Orthorhombic Hf2SiGe from first principles

Hf2SiGe was modelled from NiSi (Pnma) by replacing 50% of the Si by Ge in an ordered pattern, then replacing Ni by Hf.

How was it computed?
Structure relaxed by PBE in the program VASP.

Computing times, on virtual CPUs of a shared server
Method | k-points | One run
PBE (VASP) | 6×10×6 | 92 s on 4 CPUs
One run is the wall time to compute the 8-atom cell from scratch, at fixed geometry with those k-points, plus any analysis of its bands, orbitals and charges, which differs between methods.

The density of states is a broadened average over interpolated bands, and can be 20% or more from the value at the Fermi level itself.

Where are the atoms?
The crystal is orthorhombic, Pmma (No. 51), with a = 6.652 Å, b = 3.779 Å, c = 6.534 Å. Its sites are Si 2f (1/4, 1/2, 0.667); Ge 2e (1/4, 0, 0.166); Hf 2c (0, 0, 1/2), 2b (0, 1/2, 0).

What does the calculation predict?
Property | PBE
Formation energy (eV/atom) | −0.462
Volume per atom (Å³) | 20.53
Density of states at E_F (states/eV per atom) | 0.33

It has no band gap in PBE, and the states at the Fermi level are mainly Hf d. The machine-learned potential SevenNet-0 has no result, as it relaxes the crystal to another structure.